Monoclinic Na2GaAlO4 from first principles

This crystal was modelled from Li2GaAlO4 (Pc; itself made from LiGaO2 by substitution) by replacing Li by Na.

How was it computed?
The geometry is from PBEsol (VASP, 520 eV cutoff) under symmetry constraints. Single-point runs followed with r2SCAN (VASP). Values from the machine-learned potential SevenNet-0 follow a separate relaxation.

Computing times, on virtual CPUs of a shared server
Method | k-points | One run
PBEsol (VASP) | 6×5×5 | 5.3 min on 2 CPUs
r2SCAN (VASP) | 6×5×5 | 8 min on 8 CPUs
SevenNet-0 | n/a | under 1 s on 1 CPU
One run is the wall time to compute the 16-atom cell from scratch, at fixed geometry with those k-points, plus any analysis of its bands, orbitals and charges, which differs between methods.

Where are the atoms?
The crystal is monoclinic (Pc). Its primitive cell in POSCAR format:
Na2GaAlO4
1.0
5.2716 0 0.003
0 7.1078 0
0.0041 0 5.471
Na O Al Ga
4 8 2 2
Direct
0.9949 0.8772 0.5705
0.4886 0.3681 0.9328
0.9949 0.1228 0.0705
0.4886 0.6319 0.4328
0.3519 0.6685 0.0285
0.3519 0.3315 0.5285
0.8379 0.8373 0.9568
0.8379 0.1627 0.4568
0.929 0.5916 0.389
0.4306 0.9277 0.6261
0.4306 0.0723 0.1261
0.929 0.4084 0.889
0.5066 0.1223 0.4358
0.5066 0.8777 0.9358
0.0068 0.3743 0.5604
0.0068 0.6257 0.0604

What does the calculation predict?
Band gap (eV): PBEsol gives 3.26, r2SCAN gives 3.94
Formation energy (eV/atom): PBEsol gives −2.282, SevenNet-0 gives −2.264
Volume per atom (Å³): PBEsol gives 12.81, SevenNet-0 gives 13.21
Bulk modulus (GPa): SevenNet-0 gives 75
Harmonic-mean electron mass (m_e): PBEsol gives 0.388, r2SCAN gives 0.407

In PBEsol the gap is indirect; the valence edge is mainly O p; the conduction edge is mainly O s, Ga s and Na s. Local-orbital PBE+D4 in the program CP2K has no result, as it failed a test of convergence.

What is known of its stability?
At 0 K, SevenNet-0 finds no imaginary vibration in a supercell of 64 atoms.